Relaxed structures from a DFT study of interstitial Ni in CaF2 (Fm-3m)

They can include metastable forms and reference structures, such as a clean host or a free molecule. Learned potentials proposed many of the starting structures, and made any amorphous part.

A periodic cell (Ca39F78Ni, charge +1, atomic moments summing to 1 μB), relaxed in r2SCAN:
118
Lattice="-8.1575 5.4383 8.1575 -8.1575 -8.1575 5.4383 8.1575 5.4383 8.1575" pbc="T T T"
F -1.351 -1.372 1.354
Ca -2.697 -0.029 2.699
F -4.078 -4.115 4.073
F -4.053 -1.413 4.071
F -1.348 -1.376 4.079
F -4.021 1.3 4.051
F -1.312 1.33 4.068
F 1.38 1.364 4.078
Ca -5.444 -5.424 5.448
Ca -2.702 -2.751 5.436
Ca -5.356 -0.117 5.444
Ca 0.03 -0.02 5.435
Ca -2.601 2.636 5.439
Ni -5.439 2.719 5.44
Ca 2.72 2.719 5.438
F -6.659 1.502 6.719
F -4.227 3.929 6.704
F -6.799 -6.786 6.803
F -6.797 -4.053 6.8
F -4.084 -4.086 6.801
F -4.053 -1.406 6.813
F -1.359 -1.363 6.788
F -6.79 -1.311 6.808
F -4.027 1.304 6.837
F -1.311 1.332 6.811
F 1.379 1.358 6.797
F -6.856 4.138 6.825
F -1.412 4.065 6.806
F 1.334 4.073 6.795
F 4.059 4.074 6.8
Ca 2.713 5.416 8.147
Ca -8.149 -5.433 8.15
Ca -5.442 -2.726 8.176
Ca -8.163 -0.005 8.17
Ca -2.699 -0.021 8.184
Ca 0.01 2.716 8.166
Ca -2.716 5.444 8.164
Ca -5.437 2.717 8.313
F -9.562 -4.088 9.514
F -6.823 -4.08 9.523
F -4.097 -4.077 9.519
F -9.524 -1.37 9.513
F -6.81 -1.364 9.524
F -4.094 -1.353 9.522
F -1.36 -1.356 9.527
F -9.522 1.347 9.514
F -6.814 1.343 9.509
F -1.365 1.374 9.522
F 1.364 1.368 9.513
F -6.798 4.09 9.546
F -4.06 4.095 9.506
F -1.352 4.085 9.52
F 1.361 4.077 9.524
F 4.08 4.067 9.513
F -4.074 1.357 9.559
Ca -8.168 -2.725 10.88
Ca -2.749 -2.699 10.88
Ca -10.882 -0.015 10.872
Ca -5.445 -0.015 10.896
Ca -0.017 0.032 10.879
Ca -8.169 2.713 10.886
Ca -2.705 2.726 10.893
Ca 2.724 2.706 10.866
Ca -0.003 5.433 10.869
Ca -5.431 5.46 10.887
F -12.253 -1.412 12.239
F -9.531 -1.375 12.23
F -6.812 -1.371 12.248
F -4.092 -1.356 12.241
F -1.37 -1.344 12.236
F -9.521 1.338 12.227
F -6.799 1.357 12.221
F -1.356 1.382 12.245
F 1.359 1.397 12.24
F -6.784 4.075 12.232
F -4.064 4.09 12.225
F -1.345 4.093 12.242
F 1.375 4.132 12.234
F -4.053 6.803 12.238
F -1.307 6.812 12.226
F -4.078 1.361 12.252
F 1.508 6.949 12.332
Ca -0.021 -2.69 13.616
Ca -8.172 -0.007 13.579
Ca -2.707 0.006 13.587
Ca -5.431 2.734 13.578
Ca 0.005 2.735 13.601
Ca -2.708 5.443 13.593
Ca -0.118 8.24 13.595
F -12.238 -1.358 14.947
F -4.079 -1.371 14.927
F -9.512 1.345 14.949
F -6.803 1.361 14.914
F -4.066 4.082 14.949
F -4.052 6.798 14.949
F -9.525 -1.366 14.952
F -6.816 -1.376 14.967
F -1.367 -1.347 14.962
F -4.062 1.376 14.966
F -1.355 1.371 14.958
F -6.783 4.072 14.95
F -1.351 4.088 14.96
F -1.314 6.806 14.958
F -1.407 9.546 14.966
Ca -5.439 0.002 16.161
Ca -10.887 0.004 16.305
Ca -8.178 2.739 16.289
Ca -2.713 2.724 16.303
Ca -5.434 5.445 16.297
Ca -2.727 8.152 16.323
F -6.849 1.415 17.636
F -9.565 1.388 17.663
F -4.087 4.03 17.664
F -6.824 4.125 17.66
F -4.08 6.772 17.672
F -4.217 1.216 17.756
Ca -5.521 2.836 19.029
F -6.824 4.133 20.402

A periodic cell (Ca39F78Ni, charge +3, atomic moments summing to 2.9 μB), relaxed in r2SCAN:
118
Lattice="-8.1575 5.4383 8.1575 -8.1575 -8.1575 5.4383 8.1575 5.4383 8.1575" pbc="T T T"
F -1.357 -1.368 1.357
Ca -2.676 -0.055 2.676
F -4.077 -4.08 4.079
F -1.36 -1.365 4.078
F -4.063 -1.336 4.064
F -1.396 1.338 4.058
F 1.343 1.372 4.075
F -4.243 1.519 4.25
Ca -2.703 -2.736 5.437
Ca -5.438 -0.252 5.448
Ca 0.021 -0.019 5.42
Ni -5.438 2.719 5.444
Ca -2.471 2.719 5.439
Ca 2.719 2.718 5.44
Ca -8.201 -8.104 5.485
Ca -5.439 -5.396 5.466
F -6.633 1.528 6.644
F -4.244 1.526 6.643
F -6.634 3.92 6.635
F -4.243 3.918 6.63
F -6.798 -6.773 6.795
F -6.794 -4.04 6.805
F -4.085 -4.041 6.807
F -1.364 -1.353 6.793
F -6.819 -1.32 6.835
F -4.058 -1.321 6.833
F -1.393 1.335 6.818
F 1.341 1.354 6.788
F -1.397 4.098 6.825
F 1.343 4.066 6.803
F 4.095 4.066 6.806
Ca -8.137 -5.42 8.141
Ca 2.718 5.391 8.148
Ca -5.439 -2.732 8.208
Ca -8.202 -0.046 8.217
Ca -2.676 -0.046 8.215
Ca 0.021 2.699 8.177
Ca -5.439 2.723 8.413
F -9.551 -4.055 9.498
F -6.817 -4.075 9.533
F -4.062 -4.075 9.531
F -9.523 -1.368 9.529
F -6.798 -1.354 9.545
F -4.081 -1.354 9.546
F -1.357 -1.366 9.525
F -6.817 1.341 9.499
F -4.061 1.34 9.495
F 1.364 1.321 9.511
F -9.516 1.356 9.524
F -1.36 1.356 9.525
F -6.817 4.112 9.48
F -4.061 4.111 9.481
F -1.363 4.07 9.51
F 1.358 4.052 9.525
F 4.08 4.053 9.524
Ca -0.044 5.383 10.832
Ca -8.137 -2.702 10.899
Ca -2.741 -2.701 10.898
Ca -10.86 0.016 10.883
Ca -5.439 -0.027 10.923
Ca -0.018 0.016 10.882
Ca -8.176 2.715 10.896
Ca -2.703 2.715 10.895
Ca 2.719 2.677 10.852
Ca -5.438 5.485 10.891
F -9.516 -1.354 12.24
F -1.361 -1.355 12.241
F -9.519 1.36 12.239
F -6.801 1.36 12.239
F -4.079 1.358 12.24
F -1.359 1.36 12.237
F 1.356 1.36 12.239
F -6.795 4.084 12.201
F -4.081 4.084 12.2
F -1.36 4.073 12.236
F 1.344 4.103 12.218
F -4.062 6.809 12.234
F -1.323 6.778 12.213
F -12.22 -1.385 12.258
F -6.797 -1.366 12.278
F -4.082 -1.366 12.276
F 1.523 6.956 12.412
Ca -10.833 -2.664 13.644
Ca -8.176 0.004 13.582
Ca -2.702 0.002 13.582
Ca -5.439 2.745 13.555
Ca -0.017 2.703 13.594
Ca -2.74 5.42 13.578
Ca -0.248 8.157 13.598
F -6.799 4.073 14.93
F -4.08 4.072 14.932
F -1.353 4.085 14.948
F -4.06 6.793 14.944
F -9.514 -1.352 14.966
F -6.817 -1.392 14.996
F -4.061 -1.393 14.999
F -1.362 -1.352 14.963
F -12.235 -1.334 14.95
F -9.518 1.362 14.951
F -6.817 1.378 14.985
F -4.061 1.377 14.981
F -1.361 1.361 14.953
F -1.326 6.773 14.978
F -1.325 9.536 14.98
Ca -5.439 -0.005 16.068
Ca -10.898 0.02 16.298
Ca -8.203 2.765 16.261
Ca -2.675 2.765 16.26
Ca -5.439 5.45 16.268
Ca -2.74 8.138 16.335
F -6.82 4.038 17.644
F -4.059 4.039 17.642
F -9.484 1.383 17.658
F -4.083 6.758 17.671
F -6.632 1.19 17.839
F -4.243 1.191 17.836
Ca -5.439 2.97 19.029
F -6.814 4.056 20.412

A periodic cell (Ca39F78Ni, charge +2, atomic moments summing to 2 μB), relaxed in r2SCAN:
118
Lattice="-8.1575 5.4383 8.1575 -8.1575 -8.1575 5.4383 8.1575 5.4383 8.1575" pbc="T T T"
F -1.376 -1.327 1.411
Ca -2.761 0.04 2.679
F -1.377 1.32 4.041
F 1.379 1.428 4.04
F -4.083 -4.107 4.069
F -4.009 -1.357 4.083
F -4.087 1.356 4.073
F -1.109 -1.524 4.249
Ca -5.479 -5.467 5.429
Ca 0.059 0.198 5.375
Ca -2.73 2.715 5.432
Ca 2.737 2.746 5.445
Ca -2.941 -2.779 5.492
Ca -5.448 0.006 5.453
F -1.263 -1.6 6.718
F -6.818 -6.8 6.781
F -6.823 -4.077 6.787
F -4.151 -4.118 6.831
F -6.801 -1.364 6.81
F -4.073 -1.358 6.826
F -6.793 1.345 6.838
F -4.066 1.349 6.789
F -1.349 1.295 6.781
F 1.387 1.339 6.806
F -1.365 4.049 6.795
F -6.8 4.076 6.781
F -4.079 4.066 6.781
F 1.354 4.095 6.802
F 4.069 4.084 6.824
Ca -8.172 -5.413 8.115
Ca -5.417 2.716 8.135
Ca -5.476 -2.732 8.184
Ca -8.162 -0.029 8.173
Ca -2.736 0.011 8.172
Ca 0.003 2.726 8.167
Ca -2.745 5.4 8.159
Ca 2.713 5.435 8.164
F -9.527 -4.1 9.509
F -6.82 -4.074 9.523
F -4.088 -4.073 9.53
F -9.532 -1.369 9.533
F -6.808 -1.365 9.536
F -4.087 -1.369 9.52
F -1.392 -1.352 9.512
F -4.07 1.348 9.507
F -1.353 1.353 9.497
F 1.368 1.366 9.515
F -6.779 4.101 9.451
F -4.081 4.061 9.512
F -1.348 4.066 9.513
F 1.353 4.089 9.525
F 4.069 4.089 9.525
F -6.769 1.344 9.565
F -9.512 1.358 9.59
Ca -8.107 2.773 10.69
Ca -5.412 -0.039 10.846
Ca -2.691 2.721 10.849
Ca -5.409 5.471 10.837
Ca -8.171 -2.741 10.868
Ca -2.75 -2.726 10.914
Ca -10.898 -0.03 10.877
Ca -0.007 0.025 10.877
Ca 2.707 2.726 10.871
Ca 0 5.41 10.924
F -12.249 -1.375 12.238
F -9.546 -1.373 12.237
F -4.098 -1.359 12.243
F -6.812 -1.298 12.245
F -1.373 -1.35 12.218
F -4.121 1.352 12.2
F -1.379 1.362 12.227
F 1.353 1.362 12.233
F -6.735 4.144 12.177
F -4.007 4.108 12.209
F -1.342 4.071 12.252
F 1.397 4.071 12.251
F -4.09 6.791 12.26
F -1.353 6.794 12.267
F 1.356 6.792 12.265
F -6.963 1.611 12.407
F -9.441 1.438 12.464
Ca -5.241 2.783 13.537
Ca -0.007 -2.692 13.564
Ca -2.725 -0.001 13.584
Ni -8.186 2.694 13.64
Ca -0.008 2.719 13.6
Ca -2.693 5.461 13.615
Ca -0.002 8.125 13.648
Ca -8.223 -0.216 13.658
F -6.94 3.942 14.716
F -12.237 -1.36 14.939
F -1.378 -1.349 14.933
F -4.154 1.368 14.948
F -1.408 1.368 14.946
F -7.04 1.463 14.876
F -9.552 -1.427 15.004
F -6.798 -1.348 14.993
F -4.097 -1.343 14.954
F -9.574 1.307 15.006
F -4.113 4.111 14.975
F -1.373 4.076 14.969
F -4.069 6.812 14.97
F -1.355 6.793 15.014
F -1.366 9.515 14.997
Ca -5.436 -0.019 16.346
Ca -2.724 2.716 16.328
Ca -5.407 5.479 16.348
Ca -2.73 8.164 16.33
Ca -10.914 -0.038 16.36
Ca -8.218 2.661 16.547
F -6.803 4.083 17.607
F -6.795 1.33 17.671
F -4.087 1.355 17.668
F -4.087 4.082 17.676
F -4.066 6.803 17.696
F -9.552 1.324 17.756
Ca -5.431 2.712 19.038
F -6.812 4.078 20.347

A periodic cell (Ca20F40Ni), relaxed in r2SCAN:
61
Lattice="-2.7192 5.4383 8.1575 8.1575 5.4383 2.7192 -8.1575 5.4383 -2.7192" pbc="T T T"
F -6.77 6.664 -1.398
Ca -2.737 2.722 -0.024
Ca -5.412 5.426 -0.016
Ca 0.059 5.365 0.044
Ca -2.751 8.2 0.049
F 1.131 9.268 1.107
F -1.356 4.026 1.332
F -4.087 4.061 1.333
F -6.796 6.758 1.314
F -4.121 6.781 1.337
F 1.385 3.959 1.362
F 1.443 6.635 1.433
F -1.464 6.684 1.45
F -4.11 9.509 1.391
F -1.474 9.594 1.449
Ca 0.006 2.674 2.687
Ca -2.754 5.387 2.726
Ca 2.75 5.383 2.737
Ca -5.446 8.128 2.703
Ca -0.068 8.065 2.726
Ca -2.747 10.898 2.755
F 1.374 9.468 3.947
F -9.417 9.572 3.944
F -1.338 4.064 4.001
F 6.79 6.803 4.033
F -1.353 12.219 4.024
F 1.359 4.041 4.063
F -4.078 6.784 4.054
F -1.383 6.763 4.111
F 1.374 6.78 4.079
F 4.083 6.791 4.093
F -6.76 9.485 4.064
F -4.085 9.505 4.079
F -1.368 9.482 4.089
F -4.097 12.229 4.161
Ca 0.029 5.435 5.39
Ca 2.717 8.132 5.417
Ca -2.729 8.155 5.43
Ca -5.467 10.839 5.417
Ca 0.028 10.804 5.361
Ca -2.651 13.633 5.38
F 1.354 9.471 6.74
F -1.253 12.099 6.669
F 1.385 12.191 6.728
F -1.364 6.798 6.782
F 1.364 6.764 6.785
F -4.109 6.871 6.753
F -6.895 9.486 6.761
F -1.356 9.458 6.802
F 4.061 9.481 6.758
F -4.112 9.603 6.792
F -6.713 12.215 6.795
F -3.867 12.436 6.992
Ca -2.785 5.47 8.068
Ca 0.014 8.11 8.137
Ca 2.683 10.882 8.096
Ca 0.024 13.494 8.067
Ni -2.731 13.578 8.125
F 3.992 9.632 9.407
F 1.34 9.491 9.494
F 1.376 12.208 9.501

A periodic cell (Ca39F78Ni, charge -2), relaxed in r2SCAN:
118
Lattice="-8.1575 5.4383 8.1575 -8.1575 -8.1575 5.4383 8.1575 5.4383 8.1575" pbc="T T T"
F -1.388 -1.391 1.338
Ca -2.715 0.083 2.751
F -4.109 -4.105 4.079
F -4.11 -1.408 4.086
F -1.408 -1.402 4.087
F 1.379 1.387 4.098
F -4.15 1.223 4.189
F -1.275 1.236 4.195
Ca -2.713 2.681 5.343
Ca -2.749 -2.734 5.435
Ca 2.713 2.73 5.443
Ca -5.453 -5.438 5.452
Ca -5.476 -0.043 5.464
Ca -0.006 -0.007 5.487
F -9.39 -6.951 6.759
F -6.787 -6.797 6.791
F -6.733 -4.087 6.805
F -4.088 -4.091 6.809
F -6.82 -1.38 6.818
F -4.098 -1.382 6.809
F -1.395 -1.377 6.802
F -6.814 1.343 6.806
F -4.09 1.338 6.798
F -1.368 1.352 6.838
F 1.356 1.374 6.822
F -6.794 4.052 6.773
F 1.354 4.068 6.818
F 4.073 4.11 6.796
F -4.076 4.069 6.865
F -1.361 4.069 6.852
Ca -5.429 2.703 8.147
Ca -8.266 -5.475 8.196
Ca -5.451 -2.738 8.167
Ca -8.179 -0.014 8.163
Ca -2.737 -0.004 8.153
Ca -0.021 2.712 8.176
Ca -2.727 5.415 8.17
Ca 2.703 5.432 8.158
F -6.766 -4.067 9.538
F -4.068 -4.071 9.524
F -6.789 -1.359 9.523
F -4.086 -1.366 9.518
F -1.373 -1.355 9.512
F -9.554 1.344 9.499
F -6.823 1.36 9.495
F -4.08 1.35 9.452
F -1.376 1.355 9.532
F 1.34 1.354 9.531
F 4.065 4.003 9.52
F -6.802 4.059 9.477
F -4.096 4.081 9.529
F -1.364 4.077 9.542
F 1.341 4.068 9.526
F -9.476 -1.338 9.582
F -9.371 -4.049 9.683
Ca -8.234 2.717 10.83
Ca -5.461 5.479 10.845
Ca -8.122 -2.699 10.932
Ca -2.723 -2.703 10.889
Ca -10.893 -0.026 10.883
Ca -5.441 0.01 10.883
Ca -0.03 -0.002 10.894
Ca -2.747 2.719 10.908
Ca 2.713 2.707 10.874
Ca 0.001 5.447 10.885
F -4.201 1.453 12.044
F -6.941 4.188 12.107
F -1.329 -1.405 12.216
F -4.064 -1.346 12.227
F -9.574 1.341 12.234
F -1.38 1.337 12.232
F 1.343 1.349 12.239
F -6.923 1.363 12.15
F -1.373 4.089 12.245
F 1.346 4.059 12.229
F -4.128 4.166 12.181
F -4.091 6.828 12.235
F -1.378 6.802 12.234
F -12.244 -1.371 12.258
F -9.527 -1.373 12.267
F -6.794 -1.35 12.255
F 1.321 6.759 12.269
Ca -5.649 2.839 13.409
Ca -8.172 0.001 13.612
Ca -0.016 2.722 13.59
Ca -2.743 5.422 13.612
Ca 0.003 8.142 13.576
Ca -2.671 -0.065 13.771
Ni -4.19 1.69 14.754
F -4.116 -1.576 14.928
F -6.989 1.403 14.899
F -1.133 1.38 14.94
F -4.146 4.267 14.914
F -1.362 9.493 14.94
F -12.232 -1.353 14.955
F -9.533 -1.368 14.974
F -6.821 -1.368 14.969
F -9.594 1.35 14.96
F -6.86 4.116 14.962
F -1.362 4.09 14.987
F -1.367 6.797 14.953
F -4.092 6.873 14.959
Ca -10.887 0.001 16.325
Ca -5.282 -0.022 16.329
Ca -8.159 2.699 16.32
Ca -5.435 5.415 16.327
Ca -2.743 8.158 16.308
Ca 0.024 10.832 16.281
F -2.665 -0.038 16.367
Ca -2.626 2.572 16.424
F -6.814 1.343 17.667
F -9.529 1.359 17.682
F -6.823 4.083 17.692
F -4.063 4.077 17.695
F -4.093 6.771 17.686
F -4.114 1.384 17.896
Ca -5.454 2.726 19.038
F -6.796 4.081 20.4

A periodic cell (Ca20F40Ni, charge -2), relaxed in r2SCAN:
61
Lattice="-2.7192 5.4383 8.1575 8.1575 5.4383 2.7192 -8.1575 5.4383 -2.7192" pbc="T T T"
F -4.07 4.095 -1.356
F -6.859 6.849 -1.332
F -4.131 6.799 -1.348
Ca -2.713 2.762 -0.033
Ca -5.434 5.411 -0.015
Ca -0.069 5.445 0.038
Ca -2.771 8.124 -0.023
Ca -0.035 0.073 0.07
F -4.222 9.369 1.195
F -6.759 6.694 1.255
F -1.402 9.478 1.331
F -4.087 4.085 1.374
F -1.401 4.067 1.382
F 1.279 4.103 1.4
F -4.113 6.783 1.378
F -1.407 6.797 1.394
F 1.325 9.542 1.404
F 1.326 6.836 1.457
F -8.43 7.923 2.502
Ca -2.965 10.758 2.48
Ca -2.788 5.461 2.728
Ca 2.652 5.474 2.742
Ca -5.617 8.16 2.683
Ca -0.033 8.192 2.751
Ca -0.138 2.709 2.903
F 4.08 6.893 3.86
F 1.309 4.142 4.018
F -4.094 9.199 4.011
F -1.439 4.311 4.07
F -4.097 6.671 4.116
F 6.757 6.797 4.117
F -1.389 6.851 4.097
F 1.263 6.855 4.07
F -1.304 9.501 4.094
F 1.389 9.503 4.105
F -6.827 9.511 4.155
F -9.469 9.719 4.261
Ni -2.646 11.626 4.678
Ca -5.356 10.891 5.274
Ca 2.709 8.065 5.446
Ca -2.711 8.176 5.431
Ca 0.066 5.463 5.483
Ca -0.058 11.011 5.483
Ca -2.558 13.846 5.605
F 2.972 5.767 5.706
F -4.099 6.827 6.821
F -1.412 6.857 6.82
F 4.017 9.418 6.85
F -4.099 9.535 6.784
F 1.311 9.546 6.796
F -1.396 9.553 6.843
F 1.234 6.922 6.923
F 1.401 12.212 6.86
F -4.165 12.261 6.863
F -1.427 12.258 7.101
Ca -0.077 8.213 8.207
Ca 2.695 10.852 8.16
Ca 0.003 13.617 8.166
F 1.321 9.537 9.499
F 1.34 12.236 9.472
F 4.046 9.589 9.592

A periodic cell (Ca39F78Ni, charge -2), relaxed in r2SCAN:
118
Lattice="-8.1575 5.4383 8.1575 -8.1575 -8.1575 5.4383 8.1575 5.4383 8.1575" pbc="T T T"
Ca -0.082 -0.029 0.166
Ni -2.643 -1.967 1.911
F -0.206 -0.192 2.512
Ca -2.532 0.23 2.867
F -4.078 -4.099 4.05
F -4.145 -1.346 4.137
F 1.419 1.397 4.098
F -4.078 1.408 4.152
F -1.28 1.536 4.255
F -1.39 -1.356 4.361
Ca -5.427 -5.433 5.391
Ca -2.754 -2.73 5.427
Ca -5.44 -0.018 5.43
Ca 0.026 0.011 5.423
Ca 2.701 2.724 5.456
Ca -2.707 2.76 5.504
F 4.123 4.154 6.566
F -6.739 -6.727 6.738
F 1.301 4.113 6.729
F -6.787 -4.064 6.785
F -4.091 -4.089 6.77
F -6.792 -1.363 6.806
F -4.075 -1.358 6.828
F -6.793 1.347 6.788
F -4.067 1.344 6.815
F 1.32 1.331 6.788
F -6.805 4.065 6.791
F -4.083 4.082 6.816
F -1.358 4.093 6.825
F -1.356 -1.368 6.901
F -1.351 1.375 6.868
Ca -8.124 -5.467 8.15
Ca -5.43 2.683 8.145
Ca -5.432 -2.724 8.151
Ca -8.151 0.003 8.154
Ca -2.69 0.005 8.171
Ca 0.099 2.729 8.189
Ca 2.782 5.297 8.156
Ca -2.719 5.439 8.17
F 2.98 2.978 8.376
F -4.07 -4.078 9.439
F -6.716 3.975 9.42
F -6.794 -4.07 9.495
F -9.516 -4.045 9.517
F -9.505 -1.379 9.5
F -6.787 -1.369 9.514
F -4.072 -1.354 9.525
F -1.337 -1.351 9.544
F -9.428 1.288 9.502
F -6.767 1.332 9.52
F -4.063 1.347 9.522
F -1.351 1.364 9.548
F -4.068 4.071 9.514
F -1.368 4.081 9.515
F 1.312 1.275 9.554
F 1.282 4.174 9.614
Ca 2.814 2.703 10.712
Ca -5.539 5.423 10.845
Ca -8.159 -2.714 10.864
Ca -2.677 -2.689 10.858
Ca -10.827 0.002 10.868
Ca -5.456 -0.002 10.887
Ca 0.004 -0.021 10.917
Ca -2.717 2.717 10.856
Ca -8.215 2.863 10.903
Ca -0.006 5.458 10.895
F -12.222 -1.372 12.224
F -9.499 -1.372 12.238
F -6.779 -1.38 12.245
F -4.082 -1.35 12.24
F -6.798 1.357 12.242
F -4.087 1.366 12.227
F -1.368 1.356 12.241
F 1.37 1.362 12.223
F -4.077 4.056 12.206
F -1.358 4.06 12.214
F 1.345 4.081 12.248
F -4.078 6.782 12.162
F -1.369 6.806 12.22
F 1.352 6.8 12.247
F -1.363 -1.375 12.257
F -9.499 1.347 12.265
F -6.724 4.044 12.315
Ca -2.728 5.377 13.528
Ca -8.138 -0.006 13.585
Ca -2.757 0.008 13.573
Ca -5.433 2.698 13.605
Ca 0.022 2.716 13.58
Ca 0.002 8.162 13.611
F -4.162 6.62 14.761
F -12.233 -1.371 14.924
F -9.516 -1.357 14.95
F -6.794 -1.35 14.948
F -1.413 -1.148 14.902
F -1.353 4.076 14.933
F -1.36 6.732 14.878
F -4.106 -1.407 14.989
F -9.516 1.347 14.96
F -6.794 1.347 14.966
F -4.083 1.32 14.963
F -1.351 1.414 14.952
F -4.07 4.015 14.951
F -6.8 4.051 14.971
F -1.339 9.491 14.952
Ca -2.905 8.022 16.044
Ca -10.898 -0.011 16.293
Ca -5.435 -0.033 16.322
Ca -8.157 2.709 16.317
Ca -2.715 2.704 16.316
Ca -5.463 5.426 16.305
F -4.032 6.511 17.639
F -6.799 1.34 17.669
F -4.082 1.327 17.69
F -9.515 1.352 17.67
F -6.802 4.043 17.686
F -4.08 3.968 17.677
Ca -5.454 2.705 19.048
F -6.812 4.05 20.406

A periodic cell (Ca20F40Ni, charge -2), relaxed in r2SCAN:
61
Lattice="-2.7192 5.4383 8.1575 8.1575 5.4383 2.7192 -8.1575 5.4383 -2.7192" pbc="T T T"
F -6.914 6.7 -1.399
F -4.3 6.767 -1.354
Ca -2.757 2.633 -0.065
Ca -5.434 5.404 0.021
Ca -2.872 8.137 0.006
F 0.094 8.228 0.086
F -4.106 4.013 1.333
F -1.401 3.959 1.331
F -6.838 6.748 1.336
F 1.365 3.911 1.375
F 1.379 6.584 1.398
F -4.164 6.769 1.402
F -4.202 9.496 1.403
F -1.543 9.525 1.401
F -1.462 6.697 1.498
F 1.456 9.56 1.462
Ca -0.033 8.102 2.527
Ca -0.041 2.615 2.663
Ca -2.766 5.372 2.691
Ca 2.693 5.359 2.708
Ca -2.784 10.834 2.725
Ca -5.507 8.123 2.755
F -9.49 9.53 3.885
F -4.125 12.218 3.865
F -1.352 4.053 3.956
F 4.027 6.746 3.981
F 6.728 6.716 4.041
F 1.332 6.758 4.03
F -1.378 9.441 4.035
F -1.371 12.171 4.017
F 1.31 4.009 4.051
F -4.099 6.745 4.061
F -1.37 6.743 4.085
F -6.863 9.445 4.056
F -4.106 9.452 4.075
F 1.331 9.454 4.059
Ca -2.739 13.58 5.295
Ca 0.005 5.411 5.384
Ca -2.732 8.061 5.407
Ca 2.663 8.107 5.387
Ca -0.023 10.778 5.382
Ca -5.401 10.871 5.505
F 4.019 9.494 6.719
F -1.208 12.096 6.725
F 1.364 12.165 6.745
F -4.107 6.695 6.77
F -1.392 6.708 6.788
F 1.332 6.74 6.76
F -4.075 9.261 6.773
F -1.348 9.388 6.753
F 1.321 9.445 6.768
F -6.813 9.461 6.781
Ni -3.837 12.432 7.056
Ca -0.043 8.052 8.117
Ca -2.71 10.667 8.142
Ca 2.653 10.839 8.114
Ca -0.18 13.554 8.126
Ca -2.765 16.093 8.119
F 3.969 9.588 9.415
F 1.301 12.193 9.448
F 1.279 9.491 9.486

A periodic cell (Ca20F40Ni, charge -1, atomic moments summing to 0.8 μB), relaxed in r2SCAN:
61
Lattice="-2.7192 5.4383 8.1575 8.1575 5.4383 2.7192 -8.1575 5.4383 -2.7192" pbc="T T T"
F -6.836 6.828 -1.42
Ca -5.532 5.403 -0.09
Ca -2.711 8.119 -0.094
Ca -2.742 2.75 -0.045
F -4.247 6.672 1.173
F -1.264 6.705 1.174
F -1.267 9.701 1.183
F -4.113 4.06 1.296
F -1.391 4.101 1.317
F 1.334 4.092 1.313
F -6.87 6.815 1.309
F 1.348 6.811 1.303
F 1.325 9.52 1.273
F -4.168 9.568 1.27
Ni -2.983 8.428 2.433
Ca -2.772 5.552 2.645
Ca -0.131 8.192 2.643
Ca -0.035 2.769 2.675
Ca 2.666 5.479 2.666
Ca -5.517 8.127 2.72
Ca -2.697 10.974 2.716
F -1.398 4.116 4.02
F 1.324 4.1 4.037
F 1.336 6.825 4.014
F 4.056 6.808 4.027
F 6.786 6.881 4.035
F -9.554 9.548 4.012
F -6.882 9.529 4.049
F 1.331 9.53 4.022
F -4.12 12.304 4.023
F -1.315 6.748 4.093
F -4.25 9.664 4.149
F -1.282 9.662 4.145
F -1.373 12.318 4.056
F -4.234 6.694 4.156
Ca -2.774 8.196 5.283
Ca -0.011 5.451 5.39
Ca 2.687 8.183 5.369
Ca -5.517 10.932 5.417
Ca 0.002 10.923 5.427
Ca -2.751 13.641 5.366
F -1.372 6.848 6.727
F 1.328 6.824 6.734
F -6.836 9.53 6.746
F 4.041 9.53 6.726
F -4.094 12.24 6.691
F -6.866 12.256 6.715
F -1.398 12.271 6.744
F -4.113 6.829 6.764
F -4.111 9.53 6.765
F -1.371 9.524 6.755
F 1.335 9.527 6.756
F 1.292 12.243 6.803
Ca -2.717 5.52 8.044
Ca -0.035 8.18 8.097
Ca -2.714 10.85 8.062
Ca -0.052 13.611 8.121
Ca 2.654 10.852 8.161
F 4.053 9.53 9.431
F 1.306 9.517 9.483
F 1.326 12.256 9.486

A periodic cell (Ca20F40Ni, charge -1, atomic moments summing to 0.9 μB), relaxed in r2SCAN:
61
Lattice="-2.7192 5.4383 8.1575 8.1575 5.4383 2.7192 -8.1575 5.4383 -2.7192" pbc="T T T"
F -6.795 6.809 -1.394
Ca -5.404 5.382 -0.067
Ca -2.719 2.719 -0.003
Ca -0.049 5.391 0.036
Ca -2.72 8.157 -0.004
Ca -0.034 0.055 0.06
F -6.68 6.653 1.208
F -4.087 4.068 1.344
F -1.391 4.07 1.34
F 1.368 4.083 1.322
F -4.067 6.802 1.308
F -4.035 9.521 1.345
F -1.361 6.81 1.357
F 1.35 6.793 1.391
F 4.111 6.806 1.374
F -1.355 9.524 1.377
F 1.357 9.505 1.389
Ca 0.036 2.76 2.746
Ca -2.774 5.484 2.671
Ca 2.768 5.486 2.677
Ca -5.458 8.125 2.673
Ni -8.157 8.154 2.716
Ca 0.006 8.167 2.732
Ca -2.733 10.868 2.723
F -1.5 4.217 3.942
F 1.508 4.208 3.95
F -1.398 12.205 4.05
F -4.052 6.802 4.074
F -1.365 6.847 4.054
F 1.364 6.821 4.081
F 4.085 6.807 4.087
F 6.776 6.825 4.106
F -6.758 9.545 4.103
F -4.081 9.513 4.065
F -1.352 9.539 4.082
F 1.372 9.485 4.097
F -4.076 12.238 4.087
F -9.636 9.659 4.225
Ca -0.039 5.426 5.397
Ca 2.715 8.143 5.449
Ca -2.714 8.169 5.421
Ca -5.424 10.884 5.428
Ca 0.04 10.884 5.475
Ca -2.698 13.627 5.478
F -4.07 6.807 6.808
F -1.371 6.828 6.774
F 1.352 6.776 6.788
F -6.775 9.49 6.765
F -4.084 9.507 6.783
F -1.364 9.491 6.79
F 1.366 9.466 6.817
F 4.051 9.512 6.797
F -6.802 12.228 6.774
F -4.122 12.232 6.806
F -1.506 12.104 6.92
F 1.499 12.097 6.928
Ca -0.007 8.146 8.139
Ca -0.036 13.555 8.126
Ca 2.775 10.83 8.2
F 1.36 9.505 9.513
F 4.067 9.511 9.563
